Computed properties of Cs4BiNbCl12 (P-3m1)

Cs4BiNbCl12 was modelled from Cs4BiTaF12 (P-3m1; itself made from Cs2ZrF6 by substitution) by replacing F by Cl, then replacing Ta by Nb.

We optimised the atoms and lattice with plane-wave PBE in VASP, keeping the symmetry. We then ran the hybrid HSE06 (VASP) and r2SCAN (VASP) on the result. For comparison we relaxed it with the machine-learned potential MACE-MPA-0.

Computing times, on virtual CPUs of a shared server
Method | k-points | One run
PBE (VASP) | 3×3×2 | 3.5 min on 4 CPUs
r2SCAN (VASP) | 3×3×2 | 6.2 min on 6 CPUs
HSE06 (VASP) | 2×2×1 | 4 min on 4 CPUs
MACE-MPA-0 | n/a | under 1 s on 1 CPU
One run is the wall time to compute the 18-atom cell from scratch, at fixed geometry with those k-points, plus any analysis of its bands, orbitals and charges, which differs between methods.

Spin-orbit coupling is left out of the properties listed below, though the crystal holds Bi.

data_Cs4BiNbCl12
_symmetry_space_group_name_H-M 'P-3m1'
_symmetry_Int_Tables_number 164
_cell_length_a 7.693
_cell_length_b 7.693
_cell_length_c 13.013
_cell_angle_alpha 90
_cell_angle_beta 90
_cell_angle_gamma 120
loop_
_atom_site_label
_atom_site_fract_x
_atom_site_fract_y
_atom_site_fract_z
Cl1 0.3348 0.1674 0.3789
Cl2 0.1463 0.2926 0.1045
Cs1 0.6667 0.3333 0.177
Cs2 0.3333 0.6667 0.4086
Nb1 0 0 0
Bi1 0 0 0.5

Nb has 6 Cl at 2.38 Å; Bi has 6 Cl at 2.73 Å.

Band gap (eV): PBE gives 0.85, HSE06 gives 1.63, r2SCAN gives 1.01
Formation energy (eV/atom): PBE gives −1.616, MACE-MPA-0 gives −1.713
Volume per atom (Å³): PBE gives 37.05, MACE-MPA-0 gives 40.18
Harmonic-mean hole mass (m_e): PBE gives 3.14

In PBE the gap is indirect; the valence edge is mainly Cl p; the conduction edge is mainly Nb d and Cl p.

At 0 K, MACE-MPA-0 finds almost no stiffness against one strain.